Crystal record: Au9Cd3Sn2Pb (R3)

This crystal was derived from Au3CdPb (P3m1; itself made from Au3In2 by substitution) by replacing 66.7% of the Pb by Sn in an ordered pattern.

We optimised the atoms and lattice with plane-wave PBEsol in VASP, keeping the symmetry. For comparison we relaxed it with the machine-learned potential MACE-MPA-0.

Computing times, on virtual CPUs of a shared server
Method | k-points | One run
PBEsol (VASP) | 5×5×5 | 3.7 min on 2 CPUs
MACE-MPA-0 | n/a | under 1 s on 1 CPU
One run is the wall time to compute the 15-atom cell from scratch, at fixed geometry with those k-points, plus any analysis of its bands, orbitals and charges, which differs between methods.

A machine-learned potential finds that this structure, once disturbed, distorts and gains at least 6 meV per atom. The density of states is a broadened average over interpolated bands, and can be 20% or more from the value at the Fermi level itself.

Trigonal, R3 (No. 146, hexagonal axes), with a = 7.954 Å, c = 17.201 Å
Cd 9b (0.3368, 0.0047, 0.2246)
Au 9b (0.0109, 0.3295, 0.0594), 3a (0, 0, 0.2764), 3a (0, 0, 0.6015), 3a (0, 0, 0.9498), 9b (0.3301, 0.3411, 0.3270)
Sn 3a (0, 0, 0.1171), 3a (0, 0, 0.4431)
Pb 3a (0, 0, 0.7791)

Method | Formation energy (eV/atom) | Volume per atom (Å³) | Bulk modulus (GPa) | Density of states within 0.4 eV of E_F (states/eV per atom)
PBEsol | −0.101 | 20.94 | n/a | 0.30
MACE-MPA-0 | −0.118 | 22.43 | 69 | n/a

It has no band gap in PBEsol.

At 0 K, MACE-MPA-0 finds no imaginary vibration at the zone centre.